Relaxed structures from a DFT study of P on S's site in MoS2 (R3m)

They can include metastable forms and reference structures, such as a clean host or a free molecule. Learned potentials proposed many of the starting structures, and made any amorphous part.

A periodic cell (Mo16PS31, charge -1), relaxed in r2SCAN+rVV10:
48
Lattice="6.3508 -3.6667 -6.1949 0 7.3333 -6.1949 6.3508 3.6667 6.1949" pbc="T T T"
S 4.771 0.925 -7.753
S 7.934 0.925 -7.752
S 3.187 3.666 -7.753
P 6.355 3.668 -7.821
S 9.516 3.666 -7.75
S 4.771 6.407 -7.753
S 7.934 6.406 -7.751
Mo 6.352 1.837 -6.191
Mo 4.769 4.58 -6.193
Mo 7.936 4.581 -6.19
Mo 0.001 7.332 -6.192
S 6.351 -1.833 -4.641
S 4.753 0.917 -4.643
S 7.95 0.917 -4.642
S 3.172 3.655 -4.646
S 6.351 3.666 -4.642
S 9.533 3.654 -4.643
S 1.592 6.414 -4.641
S 4.771 6.423 -4.643
S 7.932 6.425 -4.641
S 11.113 6.414 -4.64
S 1.59 -0.918 -1.552
S 0.001 1.834 -1.552
S 3.175 1.832 -1.559
S 6.352 1.833 -1.565
S 9.528 1.831 -1.559
S 4.765 4.581 -1.564
S 7.938 4.581 -1.565
S 6.351 7.333 -1.558
Mo 3.18 0 -0.003
Mo 6.352 0.007 -0.008
Mo 9.525 0 -0.001
Mo 4.766 2.75 -0.01
Mo 7.937 2.749 -0.01
Mo 1.591 2.751 -0.002
Mo 11.113 2.751 -0.002
Mo 3.181 5.495 -0.007
Mo 6.352 5.495 -0.009
Mo 9.522 5.495 -0.009
Mo 4.764 8.246 -0.001
Mo 7.94 8.246 -0.003
S 3.181 1.834 1.549
S 6.352 1.836 1.548
S 4.767 4.58 1.546
S 7.938 4.58 1.546
S 6.353 7.328 1.549
S 9.523 1.835 1.55
S 4.762 2.748 4.644

A periodic cell (Mo16PS31, charge +1), relaxed in r2SCAN+rVV10:
48
Lattice="6.3508 -3.6667 -6.1949 0 7.3333 -6.1949 6.3508 3.6667 6.1949" pbc="T T T"
Mo 6.351 3.662 -12.368
P 6.35 3.662 -7.778
S 6.351 -1.834 -7.726
S 1.59 6.421 -7.727
S 11.112 6.422 -7.727
Mo 4.76 -0.92 -6.178
Mo 7.942 -0.92 -6.178
Mo 6.351 1.822 -6.218
Mo 1.586 4.577 -6.189
Mo 4.754 4.582 -6.217
Mo 7.948 4.583 -6.218
Mo 3.177 7.336 -6.174
Mo 9.524 7.336 -6.174
S 4.754 0.933 -4.651
S 7.949 0.933 -4.652
S 3.179 3.657 -4.656
S 6.352 3.669 -4.674
S 9.523 3.657 -4.658
S 6.351 -1.831 -4.626
S 1.586 6.421 -4.63
S 4.775 6.423 -4.645
S 7.928 6.423 -4.646
S 11.116 6.42 -4.63
S 1.596 4.566 -1.558
S 4.772 4.571 -1.561
S 7.931 4.572 -1.56
S 11.106 4.567 -1.557
S 3.188 7.329 -1.559
S 9.515 7.329 -1.558
S 4.761 -0.895 -1.545
S 7.941 -0.895 -1.546
S 3.176 1.833 -1.538
S 6.351 1.843 -1.549
S 9.527 1.834 -1.538
S 6.352 7.333 -1.547
Mo 6.351 0.012 0.002
Mo 4.765 2.749 0.007
Mo 7.937 2.749 0.008
Mo 3.185 5.489 -0.02
Mo 6.351 5.493 -0.008
Mo 9.517 5.489 -0.019
Mo 4.765 8.244 0.006
S 4.762 4.594 1.548
S 7.94 4.594 1.548
S 6.351 7.328 1.546
S 3.181 1.845 1.566
S 6.351 1.843 1.559
S 9.521 1.845 1.566

A periodic cell (Mo16PS31, atomic moments summing to 0.8 μB), relaxed in r2SCAN+rVV10:
48
Lattice="6.3508 -3.6667 -6.1949 0 7.3333 -6.1949 6.3508 3.6667 6.1949" pbc="T T T"
Mo 6.348 3.664 -12.382
P 6.351 3.664 -7.789
S 6.348 -1.832 -7.741
Mo 7.939 -0.917 -6.191
Mo 6.35 1.827 -6.208
Mo 4.757 4.582 -6.21
Mo 7.941 4.582 -6.207
Mo 9.521 7.337 -6.187
S 4.749 0.925 -4.65
S 3.174 3.658 -4.656
S 6.347 3.667 -4.661
S 9.525 3.655 -4.651
S 6.348 -1.832 -4.637
S 7.947 0.924 -4.648
S 1.585 6.418 -4.64
S 4.768 6.422 -4.649
S 7.926 6.425 -4.646
S 11.113 6.419 -4.637
S 4.762 -0.906 -1.558
S 7.935 -0.907 -1.554
S 3.173 1.835 -1.553
S 6.348 1.839 -1.56
S 9.523 1.834 -1.552
S 1.589 4.578 -1.562
S 4.765 4.577 -1.565
S 7.93 4.577 -1.566
S 11.109 4.578 -1.562
S 3.177 7.33 -1.56
S 6.347 7.333 -1.556
S 9.521 7.331 -1.564
S 1.586 -0.914 -1.547
S 11.108 -0.915 -1.545
Mo 3.175 0.003 0.004
Mo 6.348 0.01 -0.007
Mo 11.108 2.749 0.004
Mo 4.762 2.751 -0.004
Mo 7.933 2.751 -0.004
Mo 3.181 5.492 -0.014
Mo 6.348 5.495 -0.011
Mo 9.516 5.493 -0.018
Mo 4.761 8.245 0.001
Mo 7.935 8.245 -0.002
S 4.762 4.586 1.546
S 7.936 4.587 1.545
S 6.35 7.328 1.545
S 3.178 1.839 1.555
S 6.348 1.84 1.551
S 9.518 1.841 1.556

A periodic cell (Mo16PS31, charge -1), relaxed in r2SCAN+rVV10:
48
Lattice="6.3508 -3.6667 -6.1949 0 7.3333 -6.1949 6.3508 3.6667 6.1949" pbc="T T T"
S 6.354 3.667 -7.751
Mo 6.353 1.836 -6.206
Mo 1.591 4.579 -6.198
Mo 4.77 4.58 -6.202
Mo 7.936 4.581 -6.202
S 6.352 -1.829 -4.647
S 4.77 0.925 -4.645
S 7.934 0.926 -4.643
S 3.189 3.663 -4.642
P 6.353 3.664 -4.573
S 9.517 3.664 -4.641
S 1.594 6.414 -4.644
S 4.773 6.408 -4.641
S 7.933 6.409 -4.641
S 11.112 6.415 -4.645
S 1.593 -0.918 -1.553
S 4.772 -0.91 -1.556
S 7.933 -0.911 -1.556
S 0.003 1.834 -1.554
S 3.179 1.833 -1.557
S 6.352 1.832 -1.563
S 9.526 1.833 -1.56
S 1.601 4.584 -1.558
S 4.764 4.582 -1.561
S 7.94 4.582 -1.564
S 11.106 4.584 -1.56
S 3.181 7.322 -1.554
S 6.353 7.333 -1.555
S 9.525 7.323 -1.555
Mo 0.002 0 -0.002
Mo 3.182 0.001 -0.002
Mo 6.352 0.008 0.002
Mo 9.524 0.001 -0.004
Mo 7.937 2.75 -0.008
Mo 1.593 2.752 -0.004
Mo 4.769 2.75 -0.007
Mo 11.112 2.751 -0.005
Mo 3.183 5.495 0.002
Mo 6.353 5.494 -0.007
Mo 9.523 5.495 0
Mo 4.764 8.245 -0.002
S 9.525 1.835 1.55
S 3.181 1.835 1.552
S 6.354 1.837 1.553
S 4.77 4.58 1.552
S 7.937 4.579 1.55
S 6.353 7.327 1.552
S 4.763 2.748 4.642

A periodic cell (Mo16PS31, charge +1), relaxed in r2SCAN+rVV10:
48
Lattice="6.3508 -3.6667 -6.1949 0 7.3333 -6.1949 6.3508 3.6667 6.1949" pbc="T T T"
S 3.175 3.663 -7.738
S 6.351 3.672 -7.721
S 9.527 3.663 -7.738
S 4.77 6.422 -7.732
S 7.932 6.421 -7.732
Mo 6.35 1.817 -6.198
Mo 4.755 4.582 -6.169
Mo 7.945 4.582 -6.169
S 6.351 -1.822 -4.654
S 4.753 0.917 -4.654
S 7.949 0.917 -4.654
S 3.162 3.661 -4.641
P 6.351 3.667 -4.615
S 9.539 3.661 -4.641
S 1.59 6.422 -4.644
S 4.765 6.438 -4.634
S 7.937 6.438 -4.634
S 11.112 6.422 -4.643
S 3.177 1.825 -1.562
S 6.351 1.831 -1.561
S 9.525 1.825 -1.562
S 1.6 4.578 -1.555
S 4.769 4.575 -1.566
S 7.933 4.574 -1.566
S 11.103 4.578 -1.554
S 6.351 7.339 -1.551
S 1.59 -0.916 -1.547
S 11.112 -0.916 -1.548
Mo 3.179 0.003 0.002
Mo 6.351 0.013 0.011
Mo 9.523 0.003 0.002
Mo 1.592 2.743 -0.013
Mo 4.767 2.748 -0.018
Mo 7.934 2.748 -0.018
Mo 11.109 2.743 -0.013
Mo 3.186 5.49 -0.007
Mo 6.35 5.494 -0.017
Mo 9.516 5.491 -0.007
Mo 4.764 8.245 0.001
Mo 7.936 8.245 0.001
Mo 6.35 10.995 0.002
S 3.181 1.847 1.545
S 9.52 1.847 1.545
S 6.351 1.857 1.55
S 4.773 4.582 1.54
S 7.928 4.582 1.539
S 6.351 7.331 1.544
S 6.351 5.494 4.638

A periodic cell (Mo16PS31, atomic moments summing to 0.8 μB), relaxed in r2SCAN+rVV10:
48
Lattice="6.3508 -3.6667 -6.1949 0 7.3333 -6.1949 6.3508 3.6667 6.1949" pbc="T T T"
S 6.356 3.662 -7.741
Mo 6.355 1.818 -6.206
Mo 4.765 4.575 -6.191
Mo 7.946 4.575 -6.19
S 6.354 -1.835 -4.655
S 4.761 0.912 -4.654
S 7.948 0.912 -4.653
S 1.595 6.409 -4.651
S 11.115 6.41 -4.65
S 3.176 3.654 -4.649
P 6.355 3.658 -4.612
S 9.535 3.654 -4.648
S 4.771 6.419 -4.644
S 7.939 6.419 -4.644
S 4.774 -0.917 -1.553
S 7.936 -0.918 -1.553
S 3.18 1.823 -1.567
S 6.354 1.826 -1.57
S 9.529 1.822 -1.568
S 1.6 4.574 -1.561
S 4.77 4.57 -1.573
S 7.939 4.57 -1.574
S 11.108 4.574 -1.562
S 3.181 7.319 -1.556
S 6.355 7.329 -1.563
S 9.529 7.32 -1.557
Mo 3.182 -0.004 -0.007
Mo 6.355 0.004 -0.001
Mo 9.527 -0.004 -0.008
Mo 1.595 2.739 -0.013
Mo 4.771 2.743 -0.02
Mo 7.938 2.743 -0.021
Mo 11.114 2.739 -0.015
Mo 3.188 5.485 -0.01
Mo 6.354 5.487 -0.021
Mo 9.522 5.485 -0.012
Mo 4.768 8.239 -0.009
Mo 7.942 8.239 -0.01
Mo 6.355 10.99 -0.007
S 3.186 1.833 1.543
S 6.355 1.841 1.544
S 9.524 1.834 1.542
S 4.776 4.574 1.538
S 7.935 4.574 1.537
S 6.356 7.322 1.539
S 4.765 2.743 4.636
S 7.945 2.744 4.636
S 6.356 5.49 4.633

A periodic cell (Mo32PS63, atomic moments summing to 0.9 μB), relaxed in r2SCAN+rVV10:
96
Lattice="-12.7017 0 0 -6.3508 -11 0 -6.3508 -3.6667 12.3898" pbc="T T T"
S -15.876 -9.167 1.549
S -12.702 -9.168 1.548
S -9.527 -9.168 1.549
S -14.288 -6.419 1.547
S -11.115 -6.419 1.546
S -7.939 -6.418 1.549
S -4.762 -6.418 1.549
S -12.702 -3.67 1.549
S -9.527 -3.669 1.549
S -6.351 -3.668 1.55
S -3.175 -3.669 1.55
S -7.938 -0.919 1.55
S -6.351 -9.168 1.55
S -11.114 -0.919 1.55
S -4.763 -0.919 1.55
S -1.588 -0.919 1.551
S -12.701 -11.001 4.647
S -9.526 -11.006 4.65
S -14.292 -8.25 4.649
S -11.111 -8.25 4.648
S -7.932 -8.242 4.65
S -15.879 -5.497 4.646
S -12.701 -5.497 4.648
S -9.523 -5.497 4.646
S -6.351 -5.497 4.645
S -14.296 -2.746 4.648
S -11.107 -2.746 4.648
S -7.938 -2.749 4.645
S -4.764 -2.749 4.645
S -19.052 -10.997 4.652
S -15.878 -11.006 4.651
S -17.472 -8.243 4.651
Mo -19.053 -12.825 6.202
Mo -20.637 -10.083 6.203
Mo -17.471 -10.083 6.204
Mo -14.29 -10.088 6.196
Mo -11.114 -10.087 6.196
Mo -15.882 -7.329 6.197
Mo -12.703 -7.333 6.196
Mo -9.524 -7.329 6.197
Mo -6.352 -7.322 6.205
Mo -14.294 -4.58 6.195
Mo -11.11 -4.58 6.195
Mo -7.937 -4.581 6.198
Mo -4.766 -4.581 6.198
Mo -9.52 -1.838 6.203
Mo -6.352 -1.836 6.197
Mo -3.183 -1.837 6.203
S -12.701 -11.002 7.748
S -14.291 -8.251 7.746
S -11.112 -8.251 7.746
S -15.878 -5.497 7.748
S -12.701 -5.497 7.744
S -9.524 -5.498 7.749
P -19.052 -11 7.795
S -15.879 -11.003 7.752
S -9.523 -11.002 7.751
S -17.467 -8.248 7.753
S -7.936 -8.249 7.753
S -6.35 -5.494 7.752
S -7.934 -2.752 7.751
S -4.766 -2.752 7.751
S -14.289 -2.747 7.75
S -11.113 -2.747 7.751
S -22.229 -12.834 10.831
S -19.053 -12.834 10.828
S -15.876 -12.835 10.831
S -12.702 -12.834 10.833
S -20.639 -10.085 10.827
S -17.466 -10.085 10.827
S -14.289 -10.084 10.831
S -11.114 -10.084 10.832
S -19.053 -7.332 10.83
S -15.878 -7.333 10.831
S -12.702 -7.334 10.832
S -9.526 -7.333 10.832
S -17.465 -4.583 10.833
S -14.29 -4.584 10.832
S -11.114 -4.584 10.832
S -7.939 -4.584 10.833
Mo -20.64 -11.917 12.379
Mo -17.467 -11.917 12.379
Mo -14.291 -11.917 12.384
Mo -11.115 -11.918 12.384
Mo -19.053 -9.169 12.378
Mo -15.878 -9.167 12.382
Mo -12.702 -9.167 12.384
Mo -9.527 -9.167 12.383
Mo -17.466 -6.418 12.383
Mo -14.29 -6.418 12.384
Mo -11.115 -6.418 12.384
Mo -7.939 -6.418 12.384
Mo -15.878 -3.667 12.384
Mo -12.703 -3.668 12.384
Mo -9.528 -3.668 12.385
Mo -6.352 -3.668 12.385

A periodic cell (Mo32PS63, charge -1), relaxed in r2SCAN+rVV10:
96
Lattice="-12.7017 0 0 -6.3508 -11 0 -6.3508 -3.6667 12.3898" pbc="T T T"
Mo -9.527 -5.5 -0.001
Mo -3.177 -5.5 0
Mo -6.352 0 0
Mo -0.001 0 -0.001
S -15.876 -9.166 1.552
S -12.702 -9.165 1.551
S -9.529 -9.166 1.552
S -6.352 -9.167 1.554
S -14.288 -6.418 1.551
S -11.116 -6.418 1.55
S -7.939 -6.417 1.554
S -4.764 -6.417 1.554
S -12.702 -3.669 1.552
S -9.527 -3.667 1.554
S -6.351 -3.667 1.554
S -3.176 -3.667 1.554
S -11.114 -0.917 1.554
S -7.939 -0.917 1.554
S -4.764 -0.917 1.554
S -1.589 -0.917 1.554
S -19.052 -10.999 4.644
S -15.873 -11.008 4.644
S -12.701 -11.004 4.643
S -9.53 -11.007 4.643
S -14.29 -8.252 4.646
S -11.112 -8.251 4.646
S -17.469 -8.243 4.644
S -7.934 -8.244 4.643
S -15.88 -5.499 4.642
S -12.701 -5.499 4.645
S -9.523 -5.498 4.643
S -6.351 -5.498 4.642
S -7.936 -2.752 4.642
S -4.765 -2.751 4.642
S -14.297 -2.75 4.642
S -11.105 -2.749 4.643
Mo -19.053 -12.828 6.193
Mo -20.637 -10.085 6.193
Mo -17.469 -10.086 6.194
Mo -14.287 -10.086 6.194
Mo -11.117 -10.086 6.194
Mo -15.879 -7.33 6.194
Mo -12.702 -7.333 6.196
Mo -9.525 -7.33 6.195
Mo -6.352 -7.327 6.199
Mo -14.293 -4.583 6.194
Mo -11.111 -4.583 6.194
Mo -7.937 -4.582 6.197
Mo -4.766 -4.582 6.196
Mo -9.521 -1.837 6.199
Mo -6.352 -1.836 6.196
Mo -3.181 -1.836 6.198
S -9.517 -11.002 7.749
S -14.293 -8.252 7.748
S -11.111 -8.252 7.748
S -12.702 -5.496 7.747
S -14.286 -2.742 7.749
S -11.118 -2.742 7.75
P -19.052 -11 7.809
S -15.886 -11.002 7.75
S -12.702 -11.004 7.752
S -17.47 -8.257 7.75
S -7.933 -8.257 7.75
S -15.88 -5.498 7.752
S -9.524 -5.498 7.752
S -6.351 -5.498 7.753
S -7.937 -2.751 7.753
S -4.765 -2.752 7.752
S -22.229 -12.834 10.832
S -19.053 -12.836 10.828
S -15.876 -12.834 10.832
S -12.702 -12.834 10.835
S -20.643 -10.083 10.829
S -17.463 -10.082 10.828
S -14.289 -10.083 10.833
S -11.114 -10.083 10.834
S -19.053 -7.332 10.832
S -15.877 -7.334 10.833
S -12.702 -7.334 10.833
S -9.527 -7.334 10.834
S -17.465 -4.583 10.835
S -14.289 -4.584 10.833
S -11.115 -4.584 10.834
S -7.939 -4.584 10.835
Mo -20.64 -11.916 12.382
Mo -17.467 -11.916 12.381
Mo -14.291 -11.916 12.388
Mo -11.115 -11.916 12.388
Mo -19.054 -9.168 12.382
Mo -12.703 -9.166 12.388
Mo -17.466 -6.417 12.388
Mo -14.29 -6.417 12.388
Mo -11.115 -6.417 12.388
Mo -7.94 -6.417 12.388
Mo -15.877 -3.667 12.388
Mo -9.528 -3.667 12.388

A periodic cell (Mo16PS31, net moment 1 μB), relaxed in HSE06:
48
Lattice="6.3508 -3.6667 -6.1949 0 7.3333 -6.1949 6.3508 3.6667 6.1949" pbc="T T T"
S 3.176 3.653 -7.734
S 6.355 3.663 -7.723
S 1.594 6.411 -7.735
S 4.774 6.419 -7.729
S 7.935 6.418 -7.729
Mo 6.355 1.815 -6.203
Mo 4.76 4.575 -6.189
Mo 7.95 4.575 -6.189
S 6.355 -1.836 -4.673
S 4.758 0.908 -4.672
S 7.951 0.908 -4.672
S 3.17 3.653 -4.667
P 6.355 3.659 -4.655
S 9.54 3.653 -4.666
S 1.593 6.41 -4.669
S 4.769 6.423 -4.662
S 7.941 6.423 -4.662
S 11.117 6.41 -4.668
S 6.354 1.829 -1.551
S 4.772 4.57 -1.554
S 7.937 4.57 -1.554
S 0.004 1.826 -1.544
S 3.18 1.824 -1.549
S 9.529 1.824 -1.548
S 1.604 4.574 -1.544
S 11.106 4.574 -1.544
S 3.183 7.319 -1.538
S 6.354 7.329 -1.544
S 4.764 10.078 -1.54
Mo 3.181 -0.004 -0.007
Mo 6.355 0.004 -0.001
Mo 9.529 -0.004 -0.007
Mo 1.596 2.738 -0.014
Mo 4.771 2.742 -0.017
Mo 7.94 2.741 -0.018
Mo 11.114 2.738 -0.014
Mo 3.19 5.484 -0.01
Mo 6.355 5.487 -0.019
Mo 9.52 5.484 -0.011
Mo 4.769 8.239 -0.009
Mo 7.941 8.239 -0.01
Mo 6.355 10.99 -0.008
S 3.185 1.832 1.525
S 6.355 1.84 1.527
S 9.525 1.832 1.525
S 4.776 4.572 1.521
S 7.934 4.572 1.52
S 6.355 7.322 1.521

A periodic cell (Mo16PS31, charge -1), relaxed in HSE06:
48
Lattice="6.3508 -3.6667 -6.1949 0 7.3333 -6.1949 6.3508 3.6667 6.1949" pbc="T T T"
S 6.353 -1.832 -7.73
S 3.173 3.657 -7.731
S 6.353 3.668 -7.732
S 1.592 6.416 -7.728
S 11.114 6.415 -7.729
Mo 6.354 1.835 -6.206
Mo 1.591 4.579 -6.198
Mo 4.77 4.579 -6.202
Mo 7.937 4.58 -6.202
S 6.352 -1.829 -4.666
S 4.77 0.925 -4.664
S 7.934 0.926 -4.662
S 3.189 3.663 -4.661
S 9.517 3.664 -4.66
S 1.594 6.414 -4.663
S 4.773 6.408 -4.66
S 7.934 6.409 -4.661
S 11.112 6.415 -4.664
P 6.353 3.664 -4.592
S 4.771 -0.909 -1.537
S 7.932 -0.91 -1.537
S 3.179 1.834 -1.538
S 6.351 1.833 -1.544
S 9.525 1.833 -1.54
S 1.6 4.585 -1.539
S 4.764 4.583 -1.542
S 7.939 4.583 -1.544
S 11.105 4.585 -1.54
S 3.181 7.323 -1.535
S 6.352 7.333 -1.536
Mo 0.002 -0.001 -0.002
Mo 3.182 0 -0.002
Mo 6.353 0.007 0.002
Mo 9.525 0 -0.004
Mo 4.769 2.75 -0.007
Mo 7.937 2.749 -0.008
Mo 1.594 2.751 -0.004
Mo 11.113 2.751 -0.005
Mo 3.183 5.494 0.002
Mo 6.353 5.494 -0.007
Mo 9.523 5.494 0
Mo 4.765 8.245 -0.002
S 3.181 1.835 1.533
S 6.354 1.837 1.534
S 9.525 1.835 1.531
S 4.77 4.58 1.533
S 7.937 4.579 1.531
S 6.353 7.327 1.532

A periodic cell (Mo16PS31, charge +1), relaxed in HSE06:
48
Lattice="6.3508 -3.6667 -6.1949 0 7.3333 -6.1949 6.3508 3.6667 6.1949" pbc="T T T"
S 6.35 -1.839 -7.733
S 3.174 3.664 -7.718
S 6.35 3.672 -7.702
S 9.526 3.664 -7.719
S 1.59 6.419 -7.723
S 4.769 6.422 -7.713
S 7.931 6.422 -7.713
S 11.111 6.418 -7.723
Mo 6.351 1.817 -6.198
Mo 4.756 4.581 -6.169
Mo 7.945 4.581 -6.169
S 6.351 -1.822 -4.673
S 4.753 0.917 -4.673
S 7.949 0.917 -4.673
S 3.162 3.661 -4.66
S 9.539 3.661 -4.66
S 1.59 6.422 -4.663
S 4.765 6.438 -4.653
S 7.937 6.438 -4.653
S 11.112 6.422 -4.662
P 6.352 3.667 -4.635
S 3.177 1.826 -1.543
S 6.35 1.832 -1.542
S 9.524 1.826 -1.543
S 1.599 4.579 -1.535
S 4.769 4.575 -1.547
S 7.932 4.575 -1.547
S 11.102 4.579 -1.535
S 6.35 7.34 -1.532
Mo 3.179 0.003 0.002
Mo 6.351 0.012 0.011
Mo 9.523 0.002 0.002
Mo 1.593 2.742 -0.013
Mo 4.768 2.747 -0.018
Mo 7.934 2.747 -0.018
Mo 11.109 2.742 -0.013
Mo 3.186 5.49 -0.007
Mo 6.351 5.493 -0.017
Mo 9.516 5.49 -0.007
Mo 4.765 8.245 0.001
Mo 7.937 8.244 0.001
Mo 6.351 10.994 0.001
S 3.182 1.847 1.526
S 9.52 1.847 1.526
S 6.351 1.857 1.531
S 4.774 4.582 1.521
S 7.928 4.582 1.52
S 6.351 7.331 1.525

A periodic cell (Mo16PS31, net moment 1 μB), relaxed in DD-RSH-CAM:
48
Lattice="6.3508 -3.6667 -6.1949 0 7.3333 -6.1949 6.3508 3.6667 6.1949" pbc="T T T"
S 3.178 3.654 -7.732
S 6.356 3.663 -7.721
S 1.594 6.411 -7.734
S 4.773 6.417 -7.728
S 7.935 6.417 -7.729
S 11.116 6.411 -7.734
Mo 6.356 1.817 -6.206
Mo 4.765 4.574 -6.191
Mo 7.946 4.574 -6.19
S 6.354 -1.835 -4.674
S 4.761 0.912 -4.674
S 7.948 0.912 -4.672
S 3.176 3.654 -4.668
S 9.535 3.654 -4.667
S 1.595 6.409 -4.67
S 4.771 6.419 -4.663
S 7.939 6.419 -4.663
S 11.115 6.41 -4.67
P 6.356 3.658 -4.631
S 6.354 1.827 -1.551
S 4.77 4.571 -1.553
S 7.938 4.571 -1.555
S 0.004 1.824 -1.543
S 3.179 1.824 -1.547
S 9.529 1.823 -1.548
S 1.6 4.574 -1.541
S 11.108 4.574 -1.543
S 3.181 7.32 -1.536
S 6.354 7.33 -1.543
Mo 3.183 -0.005 -0.007
Mo 6.356 0.004 -0.001
Mo 9.528 -0.005 -0.008
Mo 1.596 2.739 -0.013
Mo 4.772 2.742 -0.02
Mo 7.939 2.742 -0.021
Mo 11.114 2.738 -0.015
Mo 3.188 5.484 -0.01
Mo 6.355 5.487 -0.021
Mo 9.522 5.485 -0.012
Mo 4.768 8.238 -0.009
Mo 7.943 8.238 -0.01
Mo 6.355 10.989 -0.007
S 3.186 1.833 1.523
S 6.355 1.841 1.525
S 9.524 1.834 1.522
S 4.776 4.574 1.519
S 7.935 4.574 1.517
S 6.356 7.322 1.519

A periodic cell (Mo16PS31, charge -1), relaxed in DD-RSH-CAM:
48
Lattice="6.3508 -3.6667 -6.1949 0 7.3333 -6.1949 6.3508 3.6667 6.1949" pbc="T T T"
S 6.353 -1.832 -7.73
S 3.173 3.657 -7.731
S 6.353 3.668 -7.732
S 1.592 6.416 -7.728
S 11.114 6.415 -7.728
Mo 6.354 1.835 -6.206
Mo 1.591 4.579 -6.198
Mo 4.77 4.579 -6.202
Mo 7.937 4.58 -6.202
S 6.352 -1.829 -4.666
S 4.77 0.925 -4.664
S 7.934 0.926 -4.662
S 3.189 3.663 -4.661
S 9.517 3.664 -4.66
S 1.594 6.414 -4.664
S 4.773 6.408 -4.66
S 7.934 6.409 -4.661
S 11.112 6.415 -4.664
P 6.353 3.664 -4.592
S 4.771 -0.909 -1.537
S 7.932 -0.91 -1.537
S 3.179 1.834 -1.538
S 6.351 1.833 -1.544
S 9.525 1.833 -1.54
S 1.6 4.585 -1.539
S 4.764 4.583 -1.541
S 7.939 4.583 -1.544
S 11.105 4.585 -1.54
S 3.181 7.323 -1.534
S 6.352 7.333 -1.536
Mo 0.002 -0.001 -0.002
Mo 3.182 0 -0.002
Mo 6.353 0.007 0.002
Mo 9.525 0 -0.004
Mo 4.769 2.75 -0.007
Mo 7.937 2.749 -0.008
Mo 1.594 2.751 -0.004
Mo 11.113 2.751 -0.005
Mo 3.183 5.494 0.002
Mo 6.353 5.493 -0.007
Mo 9.523 5.494 0
Mo 4.765 8.245 -0.002
S 3.181 1.835 1.532
S 6.354 1.837 1.533
S 9.525 1.835 1.53
S 4.77 4.58 1.533
S 7.937 4.579 1.531
S 6.353 7.327 1.532

A periodic cell (Mo16PS31, charge +1), relaxed in DD-RSH-CAM:
48
Lattice="6.3508 -3.6667 -6.1949 0 7.3333 -6.1949 6.3508 3.6667 6.1949" pbc="T T T"
S 6.35 -1.839 -7.732
S 3.174 3.664 -7.718
S 6.35 3.673 -7.701
S 9.526 3.664 -7.718
S 1.59 6.419 -7.723
S 4.769 6.422 -7.713
S 7.931 6.422 -7.713
S 11.111 6.418 -7.723
Mo 6.351 1.817 -6.198
Mo 4.756 4.581 -6.169
Mo 7.945 4.581 -6.169
S 6.351 -1.822 -4.673
S 4.753 0.917 -4.674
S 7.949 0.917 -4.674
S 3.162 3.661 -4.66
S 9.539 3.661 -4.66
S 1.59 6.422 -4.663
S 4.765 6.438 -4.653
S 7.937 6.438 -4.653
S 11.112 6.422 -4.663
P 6.352 3.667 -4.635
S 3.177 1.826 -1.543
S 6.35 1.832 -1.542
S 9.524 1.826 -1.542
S 1.599 4.579 -1.535
S 4.769 4.575 -1.547
S 7.932 4.575 -1.547
S 11.102 4.579 -1.535
S 6.35 7.34 -1.532
Mo 3.179 0.003 0.002
Mo 6.351 0.012 0.011
Mo 9.523 0.002 0.002
Mo 1.593 2.742 -0.013
Mo 4.768 2.747 -0.018
Mo 7.934 2.747 -0.018
Mo 11.109 2.742 -0.013
Mo 3.186 5.49 -0.007
Mo 6.351 5.493 -0.017
Mo 9.516 5.49 -0.007
Mo 4.765 8.244 0.001
Mo 7.937 8.244 0.001
Mo 6.351 10.994 0.001
S 3.182 1.847 1.526
S 9.52 1.847 1.526
S 6.351 1.857 1.53
S 4.774 4.582 1.52
S 7.928 4.582 1.52
S 6.351 7.331 1.524
